Crystal record: Fe2Ir3PdNi2 (Pmm2)

This crystal was derived from Fe2Co3PdNi2 (Pmm2; itself made from Ni3Fe by substitution) by replacing Co by Ir.

How was it computed?
VASP relaxed the cell in PBE, with PBE PAW potentials (Fe, Ni, Pd, Ir), a 500 eV cutoff, Gaussian smearing of 0.1 eV. A copy was also relaxed with the machine-learned potential PET-OMat-S.

Computing times, on virtual CPUs of a shared server
Method | k-points | One run
PBE (VASP) | 10×10×5 | 2.5 min on 8 CPUs
PET-OMat-S | n/a | under 1 s on 1 CPU
One run is the wall time to compute the 8-atom cell from scratch, at fixed geometry with those k-points, plus any analysis of its bands, orbitals and charges, which differs between methods.

The density of states is a broadened average over interpolated bands, and can be 20% or more from the value at the Fermi level itself. Bulk Fe2Ir3PdNi2 was computed with parallel spins. At its relaxed geometry under PBE, one antiparallel start ends about 35 meV per magnetic atom lower, so the moment, gap and stability given are not the ground state's.

What does the calculation predict?
Property | PBE | PET-OMat-S
Formation energy (eV/atom) | −0.016 | −0.025
Spin moment per atom (μB) | 0.94 | n/a
Volume per atom (Å³) | 13.18 | 13.10
Bulk modulus (GPa) | n/a | 171
Density of states at E_F (states/eV per atom) | 1.02 | n/a

It has no band gap in PBE, and the states at the Fermi level are mainly Ir d, Fe d and Ni d.

What is known of its stability?
At 0 K, PET-OMat-S finds no imaginary vibration in a supercell of 32 atoms.

Where are the atoms?
The crystal is orthorhombic (Pmm2). Its primitive cell in POSCAR format:
Fe2Ir3PdNi2
1.0
0 3.7706 0
0 0 -3.7862
-7.3865 0 0
Fe Ir Ni Pd
2 3 2 1
Direct
0 0 0.9932
0 0 0.5065
0 0.5 0.2465
0.5 0.5 0.5062
0.5 0 0.7563
0.5 0.5 0.9943
0 0.5 0.7563
0.5 0 0.2407